Relaxed structures: Hf2TiC2

Films of Hf2TiC2 were cut with (001), (010) or (100) faces. Each has the bulk's composition, and bare surfaces. Indices refer to the conventional cell of the ordered crystal (C2/m). The in-plane lattice was held at the bulk's, and all atoms relaxed.

Hf2TiC2 (C2/m), relaxed in PBEsol:
{"group": "C2/m", "cell": {"a": 10.206, "b": 4.584, "c": 6.331, "beta": 112.09}, "sites": [["C", "4i", 0.0041, 0.5, 0.262], ["C", "4i", 0.1706, 0, 0.0888], ["Hf", "4i", 0.0148, 0, 0.2511], ["Hf", "4i", 0.1682, 0.5, 0.0861], ["Ti", "4i", 0.1537, 0.5, 0.5952]]}

The (001) surface of Hf2TiC2 (C2/m), 11.7 Å film, relaxed in r2SCAN:
20
Lattice="4.619 0 0 -2.3095 5.1461 0 0 0 23.6157" pbc="T T F"
Ti 0 5.087 6.607
C 2.31 1.747 7.292
Hf 0 1.816 7.446
C 0 3.899 8.25
Hf 2.31 3.873 8.364
C 0 0.836 9.388
Hf 2.31 0.841 9.461
Hf 0 2.825 10.36
C 2.31 2.953 10.397
Ti 2.31 4.921 11.236
Ti 2.31 2.28 12.38
C 2.31 4.248 13.219
Hf 0 4.376 13.256
Hf 0 1.214 14.155
C 2.31 1.219 14.228
Hf 2.31 3.328 15.252
C 0 3.302 15.366
Hf 2.31 0.239 16.17
C 0 0.308 16.324
Ti 0 2.114 17.008

The (001) surface of Hf2TiC2 (C2/m), 11.7 Å film, relaxed in PBEsol:
20
Lattice="4.584 0 0 -2.292 5.1031 0 0 0 23.6157" pbc="T T F"
Ti 0 5.043 6.635
C 2.292 1.752 7.31
Hf 0 1.819 7.458
C 0 3.882 8.287
Hf 2.292 3.86 8.379
C 0 0.845 9.401
Hf 2.292 0.844 9.46
Hf 0 2.82 10.36
C 2.292 2.94 10.407
Ti 2.292 4.892 11.241
Ti 2.292 2.249 12.374
C 2.292 4.201 13.209
Hf 0 4.321 13.255
Hf 0 1.194 14.156
C 2.292 1.193 14.215
Hf 2.292 3.281 15.236
C 0 3.259 15.329
Hf 2.292 0.219 16.158
C 0 0.286 16.306
Ti 0 2.098 16.981

The (010) surface of Hf2TiC2 (C2/m), 9.2 Å film, relaxed in r2SCAN:
40
Lattice="9.8329 0.0214 0 -1.6102 6.1688 0 0 0 19.8762" pbc="T T F"
C 2.578 2.573 6.427
C 5.645 3.617 6.427
C 9.385 1.603 6.453
Ti 7.64 2.807 6.548
Ti 0.583 3.383 6.548
C -1.162 4.587 6.453
Hf 1.506 0.505 6.576
Hf 4.626 1.665 6.579
Hf 3.597 4.525 6.579
Hf 6.717 5.685 6.576
Ti 6.326 0.353 8.717
Ti 1.896 5.837 8.717
C 1.537 0.52 8.758
C 4.579 1.531 8.776
Hf 9.297 1.498 8.81
Hf 2.574 2.602 8.81
Hf 5.649 3.588 8.81
Hf -1.074 4.692 8.81
C 3.644 4.659 8.776
C 6.686 5.67 8.758
Hf 1.538 0.493 11.066
Hf 4.648 1.618 11.067
C 9.366 1.586 11.101
C 2.575 2.575 11.118
C 5.648 3.615 11.118
C -1.143 4.604 11.101
Hf 3.575 4.572 11.067
Hf 6.685 5.697 11.066
Ti 7.618 2.763 11.159
Ti 0.605 3.427 11.159
Ti 6.304 0.309 13.329
Hf 9.319 1.452 13.297
Hf 2.605 2.59 13.301
Hf 5.618 3.6 13.301
Hf -1.096 4.738 13.297
Ti 1.918 5.881 13.329
C 1.534 0.522 13.449
C 4.559 1.513 13.424
C 3.664 4.677 13.424
C 6.689 5.668 13.449

The (010) surface of Hf2TiC2 (C2/m), 9.2 Å film, relaxed in PBEsol:
40
Lattice="9.7797 0.0012 0 -1.614 6.1217 0 0 0 19.8762" pbc="T T F"
C 9.335 1.575 6.481
C 2.561 2.548 6.453
C 5.604 3.575 6.453
C -1.169 4.547 6.481
Hf 1.5 0.497 6.596
Hf 4.595 1.632 6.6
Ti 7.586 2.757 6.569
Ti 0.58 3.366 6.569
Hf 3.571 4.49 6.6
Hf 6.666 5.625 6.596
Ti 6.295 0.342 8.733
Ti 1.871 5.781 8.733
C 1.527 0.51 8.769
C 4.55 1.507 8.785
Hf 9.253 1.471 8.816
Hf 2.557 2.574 8.815
Hf 5.609 3.549 8.815
C 3.616 4.616 8.785
Hf -1.087 4.652 8.816
C 6.639 5.613 8.769
Hf 1.526 0.488 11.061
Hf 4.61 1.591 11.06
C 9.313 1.556 11.091
C 2.556 2.552 11.108
Ti 7.568 2.721 11.143
Ti 0.598 3.402 11.143
C 5.61 3.571 11.108
Hf 3.556 4.531 11.06
C -1.147 4.567 11.091
Hf 6.64 5.635 11.061
Ti 6.277 0.306 13.307
Hf 9.268 1.43 13.277
Hf 2.583 2.564 13.28
Hf 5.582 3.559 13.28
Hf -1.102 4.693 13.277
Ti 1.889 5.817 13.307
C 1.522 0.514 13.423
C 4.528 1.487 13.396
C 3.638 4.636 13.396
C 6.644 5.609 13.423

The (100) surface of Hf2TiC2 (C2/m), 9.5 Å film, relaxed in r2SCAN:
20
Lattice="4.619 0 0 0 6.3754 0 0 0 20.9535" pbc="T T F"
C 2.31 4.463 6.491
Hf 0 4.46 6.584
Ti 0 1.229 6.798
C 0 2.779 8.025
Hf 2.31 2.905 7.988
C 0 6.065 8.079
Hf 2.31 5.963 8.151
Ti 0 1.243 9.622
Hf 0 4.341 9.709
C 2.31 4.37 9.719
C 0 2.585 11.234
Hf 2.31 2.614 11.244
Ti 2.31 5.712 11.331
Hf 0 0.993 12.802
C 2.31 0.891 12.875
C 2.31 4.177 12.929
Hf 0 4.051 12.965
Ti 2.31 5.726 14.155
Hf 2.31 2.496 14.369
C 0 2.492 14.462

The (100) surface of Hf2TiC2 (C2/m), 9.5 Å film, relaxed in PBEsol:
20
Lattice="4.584 0 0 0 6.3309 0 0 0 20.9535" pbc="T T F"
C 2.292 4.427 6.52
Hf 0 4.423 6.601
Ti 0 1.211 6.809
C 0 2.756 8.048
Hf 2.292 2.873 8.011
C 0 6.013 8.103
Hf 2.292 5.919 8.167
Ti 0 1.239 9.613
Hf 0 4.309 9.711
C 2.292 4.337 9.723
C 0 2.57 11.231
Hf 2.292 2.598 11.243
Ti 2.292 5.668 11.341
Hf 0 0.988 12.787
C 2.292 0.894 12.851
Hf 0 4.034 12.942
C 2.292 4.151 12.906
Ti 2.292 5.697 14.145
C 0 2.48 14.434
Hf 2.292 2.484 14.353
